Relaxed structures: Y2RhSi3

In Y2RhSi3, one Y atom in 8 (next to 12 Si) was replaced by Zr or Lu. All runs used one cell of 24 atoms, in which the atoms and the lattice relaxed.

Y2RhSi3 (P63/mmc), relaxed in r2SCAN:
{"group": "P6_3/mmc", "cell": {"a": 8.141, "c": 7.962}, "sites": [["Rh", "4f", "1/3", "2/3", 0.5287], ["Si", "12k", 0.1672, 0.3344, 0.5003], ["Y", "2b", 0, 0, 0.25], ["Y", "6h", 0.0149, 0.5075, 0.25]]}

Y2RhSi3 (P63/mmc), relaxed in PBEsol:
{"group": "P6_3/mmc", "cell": {"a": 8.112, "c": 7.78}, "sites": [["Rh", "4f", "1/3", "2/3", 0.5349], ["Si", "12k", 0.1674, 0.3347, 0.5019], ["Y", "2b", 0, 0, 0.25], ["Y", "6h", 0.0183, 0.5091, 0.25]]}

Y2RhSi3 (P63/mmc), relaxed in r2SCAN+SOC:
{"group": "P6_3/mmc", "cell": {"a": 8.138, "c": 7.966}, "sites": [["Rh", "4f", "1/3", "2/3", 0.0289], ["Si", "12k", 0.1673, 0.3345, 0.5], ["Y", "2b", 0, 0, 0.25], ["Y", "6h", 0.0149, 0.5074, 0.75]]}

Zr substituting for Y (next to 12 Si) in Y2RhSi3 (P63/mmc), 1 in 8, relaxed in r2SCAN:
{"group": "P-6m2", "cell": {"a": 8.119, "c": 7.833}, "sites": [["Rh", "2h", "1/3", "2/3", 0.2792], ["Rh", "2i", "2/3", "1/3", 0.2172], ["Si", "6n", 0.1664, 0.3327, 0.25], ["Si", "6n", 0.3322, 0.1661, 0.2426], ["Y", "1b", 0, 0, 0.5], ["Y", "3j", 0.0176, 0.5088, 0], ["Y", "3k", 0.5086, 0.0173, 0.5], ["Zr", "1a", 0, 0, 0]]}

Zr substituting for Y (next to 12 Si) in Y2RhSi3 (P63/mmc), 1 in 8, relaxed in PBEsol:
{"group": "P-6m2", "cell": {"a": 8.093, "c": 7.66}, "sites": [["Rh", "2h", "1/3", "2/3", 0.2147], ["Rh", "2i", "2/3", "1/3", 0.288], ["Si", "6n", 0.1666, 0.3333, 0.2472], ["Si", "6n", 0.3324, 0.1662, 0.2601], ["Y", "1a", 0, 0, 0], ["Y", "3j", 0.5105, 0.021, 0], ["Y", "3k", 0.0213, 0.5107, 0.5], ["Zr", "1b", 0, 0, 0.5]]}

Zr substituting for Y (next to 12 Si) in Y2RhSi3 (P63/mmc), 1 in 8, relaxed in r2SCAN+SOC:
{"group": "P-6m2", "cell": {"a": 8.119, "c": 7.833}, "sites": [["Rh", "2h", "1/3", "2/3", 0.2209], ["Rh", "2i", "2/3", "1/3", 0.2823], ["Si", "6n", 0.1664, 0.3327, 0.2499], ["Si", "6n", 0.3321, 0.166, 0.2574], ["Y", "1a", 0, 0, 0], ["Y", "3j", 0.5086, 0.0172, 0], ["Y", "3k", 0.0175, 0.5088, 0.5], ["Zr", "1b", 0, 0, 0.5]]}

Lu substituting for Y (next to 12 Si) in Y2RhSi3 (P63/mmc), 1 in 8, relaxed in r2SCAN:
{"group": "P-6m2", "cell": {"a": 8.132, "c": 7.916}, "sites": [["Lu", "1b", 0, 0, 0.5], ["Rh", "2h", "1/3", "2/3", 0.2221], ["Rh", "2i", "2/3", "1/3", 0.2791], ["Si", "6n", 0.1667, 0.3334, 0.2511], ["Si", "6n", 0.3335, 0.1667, 0.2525], ["Y", "1a", 0, 0, 0], ["Y", "3j", 0.5076, 0.0151, 0], ["Y", "3k", 0.0151, 0.5076, 0.5]]}

Lu substituting for Y (next to 12 Si) in Y2RhSi3 (P63/mmc), 1 in 8, relaxed in PBEsol:
{"group": "P-6m2", "cell": {"a": 8.104, "c": 7.737}, "sites": [["Lu", "1b", 0, 0, 0.5], ["Rh", "2h", "1/3", "2/3", 0.2158], ["Rh", "2i", "2/3", "1/3", 0.2854], ["Si", "6n", 0.1669, 0.3338, 0.2491], ["Si", "6n", 0.3338, 0.1669, 0.2544], ["Y", "1a", 0, 0, 0], ["Y", "3j", 0.5094, 0.0187, 0], ["Y", "3k", 0.0188, 0.5094, 0.5]]}

Lu substituting for Y (next to 12 Si) in Y2RhSi3 (P63/mmc), 1 in 8, relaxed in r2SCAN+SOC:
{"group": "P-6m2", "cell": {"a": 8.13, "c": 7.917}, "sites": [["Lu", "1a", 0, 0, 0], ["Rh", "2h", "1/3", "2/3", 0.2782], ["Rh", "2i", "2/3", "1/3", 0.2204], ["Si", "6n", 0.1667, 0.3334, 0.2486], ["Si", "6n", 0.3335, 0.1668, 0.2477], ["Y", "1b", 0, 0, 0.5], ["Y", "3j", 0.0153, 0.5076, 0], ["Y", "3k", 0.5076, 0.0152, 0.5]]}
